Relaxed structures: TiTaSi4

Films of TiTaSi4 with (110) faces were cut to different thicknesses. Each has the bulk's composition, and bare surfaces. Indices refer to the conventional cell of the ordered crystal (F222). The in-plane lattice was held at the bulk's, and all atoms relaxed.

TiTaSi4 (F222), relaxed in LDA (VASP):
{"group": "F222", "cell": {"a": 4.756, "b": 8.216, "c": 8.519}, "sites": [["Si", "8f", 0, 0.1557, 0], ["Si", "8i", 0.25, 0.0878, 0.25], ["Ta", "4d", 0.25, 0.25, 0.75], ["Ti", "4b", 0, 0, 0.5]]}

The (110) surface of TiTaSi4 (F222), 4.1 Å film, relaxed in LDA (VASP):
12
Lattice="4.747 0 0 0 8.5193 0 0 0 16.3932" pbc="T T F"
Si 4.161 0.592 7.047
Si 4.162 5.798 7.046
Si 1.788 1.634 7.107
Si 1.788 4.756 7.107
Ti 1.788 7.454 7.319
Ta 4.161 3.195 7.425
Ta 4.16 7.454 8.969
Ti 1.786 3.195 9.074
Si 1.786 0.496 9.286
Si 4.159 1.538 9.347
Si 4.16 4.851 9.346
Si 1.787 5.893 9.287

The (110) surface of TiTaSi4 (F222), 6.2 Å film, relaxed in LDA (VASP):
18
Lattice="4.747 0 0 0 8.5193 0 0 0 18.4515" pbc="T T F"
Si 2.431 4.444 6.518
Si 0.163 6.193 6.469
Ta 3.479 2.233 7.361
Ti 1.052 8.432 7.358
Si 0.074 4.28 7.862
Si 2.402 6.372 7.882
Si 3.424 8.481 8.4
Si 1.124 2.157 8.461
Ti 2.383 4.217 9.226
Ta 0.009 6.44 9.226
Si 3.642 2.157 9.99
Si 1.342 8.481 10.052
Si 4.692 4.28 10.59
Si 2.364 6.372 10.569
Ta 1.287 2.233 11.091
Ti 3.713 8.432 11.093
Si 2.334 4.444 11.933
Si 4.603 6.193 11.983

The (110) surface of TiTaSi4 (F222), 8.2 Å film, relaxed in LDA (VASP):
24
Lattice="4.747 0 0 0 8.5193 0 0 0 20.5097" pbc="T T F"
Si 2.205 4.147 6.681
Si 4.599 6.516 6.656
Ti 1.206 0.033 7.166
Ta 3.59 2.121 7.192
Si 4.733 4.316 7.798
Si 2.319 6.328 7.803
Si 1.212 2.173 8.396
Si 3.543 8.45 8.377
Ti 2.347 4.284 9.318
Ta 4.716 6.368 9.323
Si 3.635 2.135 9.803
Si 1.303 8.504 9.789
Si 4.654 4.244 10.721
Si 2.322 6.395 10.707
Ti 3.61 0.024 11.192
Ta 1.241 2.109 11.187
Si 2.415 4.191 12.133
Si 4.746 6.433 12.114
Si 1.224 0.056 12.711
Si 3.638 2.068 12.707
Ti 0.004 4.292 13.343
Ta 2.367 6.381 13.317
Si 3.752 8.407 13.829
Si 1.358 2.256 13.853
